Relaxed structures: LaSc3Al8

One point defect at a time was put into LaSc3Al8: Al vacancy (site 4 of 4); Sc vacancy (next to 12 Al and 4 Sc); La-on-Sc antisite (next to 12 Al and 4 Sc). The perfect cell has 36 atoms. Its lattice was held, and the atoms relaxed.

LaSc3Al8 (Cm), relaxed in r2SCAN:
{"group": "Cm", "cell": {"a": 9.431, "b": 5.445, "c": 9.502, "beta": 109.32}, "sites": [["Al", "2a", 0.0616, 0, 0.6803], ["Al", "2a", 0.0654, 0.5, 0.1998], ["Al", "2a", 0.312, 0, 0.9359], ["Al", "2a", 0.3135, 0.5, 0.4405], ["Al", "4b", 0.3096, 0.2478, 0.6803], ["Al", "4b", 0.317, 0.2482, 0.1997], ["La", "2a", 0.0001, 0, 0.0004], ["Sc", "2a", 0.0011, 0.5, 0.5031], ["Sc", "2a", 0.1217, 0.5, 0.8659], ["Sc", "2a", 0.1267, 0, 0.3799]]}

LaSc3Al8 (Cm), relaxed in PBEsol:
{"group": "Cm", "cell": {"a": 9.387, "b": 5.42, "c": 9.447, "beta": 109.34}, "sites": [["Al", "2a", 0.0617, 0, 0.6809], ["Al", "2a", 0.0651, 0.5, 0.1988], ["Al", "2a", 0.3122, 0, 0.9363], ["Al", "2a", 0.3134, 0.5, 0.4404], ["Al", "4b", 0.3099, 0.248, 0.6809], ["Al", "4b", 0.3166, 0.2483, 0.1988], ["La", "2a", 0.0001, 0, 0.0004], ["Sc", "2a", 0.0012, 0.5, 0.503], ["Sc", "2a", 0.1219, 0.5, 0.8667], ["Sc", "2a", 0.1267, 0, 0.3799]]}

A neutral Al vacancy (site 4 of 4) in LaSc3Al8 (Cm), 36-atom cell, relaxed in r2SCAN:
35
Lattice="0 -9.4308 0 -8.1673 -4.7154 0 2.7224 -1.5718 -8.9674" pbc="T T T"
La -2.775 -10.972 -8.9
Al -5.503 -9.397 -8.424
Al -0.009 -9.439 -8.383
Al -2.719 -4.704 -8.383
Sc -5.502 -12.68 -7.83
Sc -2.659 -7.757 -7.83
Sc -0.044 -3.118 -7.77
Al -2.733 -12.571 -6.075
Al 1.349 -10.258 -6.1
Al -1.37 -10.21 -6.075
Al -5.348 -7.951 -6.1
Al 0.014 -7.88 -6.105
Al -4.059 -5.503 -6.105
Al -1.332 -5.47 -6.1
Al 1.489 -5.539 -6.1
Sc -5.462 -12.619 -4.487
Sc -2.692 -7.822 -4.487
Sc 0.04 -3.167 -4.519
Al -2.835 -10.938 -4.013
Al -5.423 -6.3 -3.954
Al 0.022 -6.3 -3.954
Sc -0.007 -9.435 -3.408
Sc -2.722 -4.707 -3.408
Sc -5.477 -9.412 -3.325
Al -1.372 -2.352 -1.855
Al -6.805 -11.788 -1.764
Al -4.112 -11.765 -1.774
Al -2.757 -9.418 -1.774
Al -6.824 -7.079 -1.816
Al -4.084 -7.075 -1.764
Al -1.369 -7.086 -1.785
Al -5.438 -4.702 -1.785
Al -0.004 -4.697 -1.816
La -8.157 -4.757 -0.005
La -2.681 -4.704 -0.005

A neutral Al vacancy (site 4 of 4) in LaSc3Al8 (Cm), 36-atom cell, relaxed in PBEsol:
35
Lattice="0 -9.3875 0 -8.1298 -4.6937 0 2.7099 -1.5646 -8.9133" pbc="T T T"
La -2.761 -10.922 -8.855
Al -5.466 -9.361 -8.369
Al -0.006 -9.396 -8.335
Al -2.706 -4.684 -8.335
Sc -5.472 -12.624 -7.787
Sc -2.643 -7.724 -7.787
Sc -0.05 -3.1 -7.73
Al 1.339 -10.223 -6.069
Al -5.295 -7.929 -6.058
Al 0.016 -7.843 -6.073
Al -4.04 -5.48 -6.073
Al 1.51 -5.531 -6.058
Al -1.317 -5.436 -6.069
Al -2.738 -12.502 -6.05
Al -1.382 -10.153 -6.05
Sc -5.441 -12.568 -4.456
Sc -2.676 -7.779 -4.456
Sc 0.045 -3.155 -4.496
Al -2.862 -10.864 -4.005
Al -5.399 -6.271 -3.929
Al 0.022 -6.27 -3.929
Sc -0.01 -9.395 -3.388
Sc -2.708 -4.682 -3.388
Sc -5.455 -9.367 -3.302
Al -1.368 -2.339 -1.853
Al -4.092 -11.713 -1.757
Al -2.742 -9.375 -1.757
Al -1.362 -7.052 -1.764
Al -6.793 -7.045 -1.796
Al -5.414 -4.682 -1.764
Al -0.005 -4.676 -1.796
Al -6.776 -11.736 -1.743
Al -4.064 -7.039 -1.743
La -8.123 -4.74 -0.003
La -2.666 -4.677 -0.003

A neutral Sc vacancy (next to 12 Al and 4 Sc) in LaSc3Al8 (Cm), 36-atom cell, relaxed in r2SCAN:
35
Lattice="0 -9.4308 0 -8.1673 -4.7154 0 2.7224 -1.5718 -8.9674" pbc="T T T"
Al -5.458 -9.423 -8.377
Al 0.001 -9.439 -8.399
Al -2.715 -4.713 -8.399
Sc -5.446 -12.571 -7.801
Sc -2.726 -7.86 -7.801
Sc 0.008 -3.148 -7.455
Al -2.771 -12.571 -6.126
Al -4.115 -10.199 -6.108
Al -1.389 -10.176 -6.126
Al 1.386 -10.179 -6.116
Al -5.397 -7.855 -6.111
Al 0.001 -7.895 -6.106
Al -4.052 -5.484 -6.106
Al -1.381 -5.541 -6.116
Al 1.381 -5.545 -6.111
Sc -5.448 -12.573 -4.525
Sc -2.726 -7.857 -4.525
Al -2.787 -10.966 -3.97
Al -0.003 -6.371 -3.952
Al -5.374 -6.243 -3.952
Sc -0.008 -9.536 -3.445
Sc -5.519 -9.388 -3.436
Sc -2.636 -4.656 -3.445
Al -6.798 -11.799 -1.791
Al -4.103 -11.8 -1.828
Al -2.722 -9.409 -1.828
Al -4.07 -7.075 -1.791
Al -1.373 -7.078 -1.79
Al -5.447 -4.703 -1.79
Al -1.361 -2.358 -1.776
Al -6.8 -7.075 -1.75
Al 0.005 -4.72 -1.75
La -5.414 -9.449 -0.009
La -2.72 -4.677 -0.001
La -0.033 -0.021 -0.001

A neutral Sc vacancy (next to 12 Al and 4 Sc) in LaSc3Al8 (Cm), 36-atom cell, relaxed in PBEsol:
35
Lattice="0 -9.3875 0 -8.1298 -4.6937 0 2.7099 -1.5646 -8.9133" pbc="T T T"
Al 0.001 -9.398 -8.35
Al -2.7 -4.689 -8.35
Al -5.434 -9.379 -8.33
Sc -5.421 -12.514 -7.758
Sc -2.713 -7.824 -7.758
Sc 0.008 -3.134 -7.46
Al -2.753 -12.513 -6.092
Al -4.095 -10.152 -6.075
Al -1.38 -10.134 -6.092
Al 1.378 -10.136 -6.085
Al 0.001 -7.857 -6.074
Al -5.376 -7.819 -6.079
Al -4.034 -5.46 -6.074
Al -1.373 -5.513 -6.085
Al 1.373 -5.516 -6.079
Sc -5.422 -12.514 -4.496
Sc -2.713 -7.822 -4.496
Al -2.772 -10.916 -3.94
Al -0.003 -6.338 -3.927
Al -5.353 -6.216 -3.927
Sc -0.006 -9.492 -3.421
Sc -5.494 -9.345 -3.412
Sc -2.622 -4.636 -3.421
Al -6.766 -11.743 -1.772
Al -4.081 -11.743 -1.8
Al -2.71 -9.369 -1.8
Al -4.053 -7.044 -1.772
Al -1.366 -7.045 -1.771
Al -5.421 -4.682 -1.771
Al -1.357 -2.346 -1.751
Al -6.771 -7.042 -1.736
Al 0.003 -4.697 -1.736
La -5.4 -9.399 -0.007
La -2.708 -4.664 -0.002
La -0.025 -0.017 -0.002

A neutral La-on-Sc antisite (next to 12 Al and 4 Sc) in LaSc3Al8 (Cm), 36-atom cell, relaxed in r2SCAN:
36
Lattice="0 -9.4308 0 -8.1673 -4.7154 0 2.7224 -1.5718 -8.9674" pbc="T T T"
La 2.714 -10.999 -8.964
La -0.008 -6.282 -8.964
Al -5.438 -9.435 -8.386
Al 0 -9.424 -8.405
Al -2.729 -4.719 -8.405
Sc 0.013 -3.151 -7.866
Sc -5.443 -12.565 -7.772
Sc -2.729 -7.865 -7.772
Al -2.797 -12.582 -6.128
Al -4.096 -10.21 -6.108
Al 1.388 -10.151 -6.128
Al -1.392 -10.149 -6.128
Al -5.375 -7.865 -6.126
Al -0.002 -7.873 -6.112
Al -1.405 -5.558 -6.128
Al 1.402 -5.559 -6.126
Al -4.072 -5.492 -6.112
Sc -5.445 -12.573 -4.499
Sc -2.724 -7.86 -4.499
La 0 -3.144 -4.535
Al -2.771 -10.975 -3.949
Al -5.395 -6.255 -3.945
Al -0.003 -6.346 -3.945
Sc -5.404 -9.454 -3.398
Sc -0.004 -9.387 -3.401
Sc -2.762 -4.734 -3.401
Al -6.794 -11.802 -1.781
Al -4.1 -11.797 -1.786
Al -2.723 -9.412 -1.786
Al -4.066 -7.077 -1.781
Al -1.374 -7.085 -1.781
Al -5.442 -4.698 -1.781
Al -6.788 -7.066 -1.714
Al 0.003 -4.734 -1.714
Al -1.374 -2.351 -1.722
La -5.427 -9.441 0

A neutral La-on-Sc antisite (next to 12 Al and 4 Sc) in LaSc3Al8 (Cm), 36-atom cell, relaxed in PBEsol:
36
Lattice="0 -9.3875 0 -8.1298 -4.6937 0 2.7099 -1.5646 -8.9133" pbc="T T T"
La 2.704 -10.947 -8.912
La -0.008 -6.256 -8.912
Al -0.001 -9.382 -8.356
Al -2.715 -4.696 -8.356
Al -5.415 -9.39 -8.339
Sc 0.013 -3.137 -7.82
Sc -5.417 -12.508 -7.731
Sc -2.716 -7.829 -7.731
Al -2.778 -12.522 -6.096
Al -4.077 -10.163 -6.075
Al -1.384 -10.108 -6.096
Al 1.38 -10.11 -6.096
Al -5.355 -7.828 -6.093
Al -0.002 -7.837 -6.079
Al -4.053 -5.467 -6.079
Al -1.394 -5.528 -6.096
Al 1.391 -5.529 -6.093
Sc -5.42 -12.514 -4.471
Sc -2.712 -7.824 -4.471
La 0 -3.129 -4.503
Al -2.755 -10.926 -3.924
Al -0.003 -6.313 -3.921
Al -5.374 -6.228 -3.921
Sc -5.38 -9.411 -3.378
Sc -0.003 -9.345 -3.38
Sc -2.748 -4.713 -3.38
Al -6.763 -11.747 -1.763
Al -4.08 -11.743 -1.768
Al -2.71 -9.37 -1.768
Al -1.368 -7.051 -1.763
Al -4.048 -7.045 -1.763
Al -5.417 -4.678 -1.763
Al -6.759 -7.034 -1.701
Al 0.002 -4.711 -1.701
Al -1.366 -2.34 -1.708
La -5.405 -9.396 -0.001
